Crystal record: Ga2B2Sb3P (Fmm2)

Ga2B2Sb3P was modelled from InP (F-43m) by making a 2 + 2 superlattice of In and Ga (001) planes, then replacing In by B, then rearranging the Ga and B atoms into a pattern of space group Pmm2, then replacing 75% of the P by Sb in an ordered pattern.

Structure relaxed by PBE in the program VASP. Relaxed separately: the machine-learned potential PET-OMat-S.

Computing times, on virtual CPUs of a shared server
Method | k-points | One run
PBE (VASP) | 8×8×8 | 4.5 min on 1 CPU
PET-OMat-S | n/a | under 1 s on 1 CPU
One run is the wall time to compute the 8-atom cell from scratch, at fixed geometry with those k-points, plus any analysis of its bands, orbitals and charges, which differs between methods.

The density of states is a broadened average over interpolated bands, and can be 20% or more from the value at the Fermi level itself. The formation energy's elemental references include orthorhombic P.

The crystal is orthorhombic (Fmm2). Its primitive cell in POSCAR format:
Ga2B2Sb3P
1.0
3.8659 3.9175 0
-3.8659 3.9175 0
0 3.9175 5.6719
Sb P Ga B
3 1 2 2
Direct
0.1062 0.6062 0.2875
0.6062 0.1062 0.2875
0.8875 0.8875 0.7251
0.3974 0.3974 0.7053
0.0343 0.0343 0.9838
0.4819 0.4819 0.9838
0.7166 0.2699 0.5135
0.2699 0.7166 0.5135

Property | PBE | PET-OMat-S
Formation energy (eV/atom) | 0.179 | 0.179
Volume per atom (Å³) | 21.48 | 21.52
Bulk modulus (GPa) | n/a | 73
Density of states within 0.4 eV of E_F (states/eV per atom) | 0.08 | n/a

It has no band gap in PBE.

At 0 K, PET-OMat-S finds no imaginary vibration in a supercell of 64 atoms. In PBE it is unstable against its elements.